Computed properties of Ca2AuIn (P4/mmm)

This crystal was modelled from Ca2PdIn (P4/mmm) by replacing Pd by Au.

r2SCAN: meta-GGA DFT (our DFT code), gave the structure
HSE06: hybrid DFT (our DFT code), relaxed for itself
PBEsol: plane-wave DFT (our DFT code), relaxed for itself
PET-MAD-S 1.6: machine-learned potential, relaxed for itself

Computing times, on virtual CPUs of a shared AMD EPYC server
Method | k-points | One run
r2SCAN (our DFT code) | 10×10×5 | 34 s on 1 CPU
r2SCAN (VASP) | 10×10×5 | not given
PBEsol (our DFT code) | 10×10×5 | 25 s on 1 CPU
TPSS (VASP) | 10×10×5 | not given
OFR2 (VASP) | 10×10×5 | not given
HSE06 (our DFT code) | 8×8×4 | 62 s on 2 CPUs
PET-MAD-S 1.6 | n/a | under 1 s on 1 CPU
One run is the wall time to compute the 4-atom cell from scratch, at fixed geometry with those k-points, plus any analysis of its bands, orbitals and charges, which differs between methods.

The Fermi velocity is from interpolated bands, which at times puts it 10 to 20% too low. HSE06 tends to make a metal's bands too wide and its moments too large, so a GGA is often nearer to measurement. The density of states is a broadened average over interpolated bands, and can be 20% or more from the value at the Fermi level itself. A review of the runs doubts the highest phonon at Γ from HSE06 (our DFT code), as the k-mesh, or the interpolation on it, may be too coarse.

The crystal is tetragonal, P4/mmm (No. 123), with a = 3.637 Å, c = 7.842 Å. Its sites are Ca 2g (0, 0, 0.226); Au 1c (1/2, 1/2, 0); In 1d (1/2, 1/2, 1/2).

At 0 K, r2SCAN finds no imaginary vibration at the zone centre, though PET-MAD-S 1.6 finds a vibration that is very soft or unstable.

Formation energy (eV/atom): r2SCAN gives −0.688, HSE06 gives −0.587, PBEsol gives −0.624, PET-MAD-S 1.6 gives −0.700
Volume per atom (Å³): r2SCAN gives 25.93, HSE06 gives 26.56, PBEsol gives 25.08, PET-MAD-S 1.6 gives 25.86
Bulk modulus (GPa): HSE06 gives 40, PBEsol gives 46, PET-MAD-S 1.6 gives 44
Density of states at E_F (states/eV per atom): r2SCAN gives 0.58, HSE06 gives 0.53, PBEsol gives 0.58
Highest phonon at Γ (cm⁻¹): r2SCAN gives 191, PBEsol gives 197, PET-MAD-S 1.6 gives 189
Mean Fermi velocity (10⁵ m/s): r2SCAN gives 5.4, HSE06 gives 6.1, PBEsol gives 5.2

It has no band gap in r2SCAN. It has none in HSE06 either. With 14×14×7 k-points in place of 10×10×5, r2SCAN gives a mean Fermi velocity of 6.2 × 10⁵ m/s.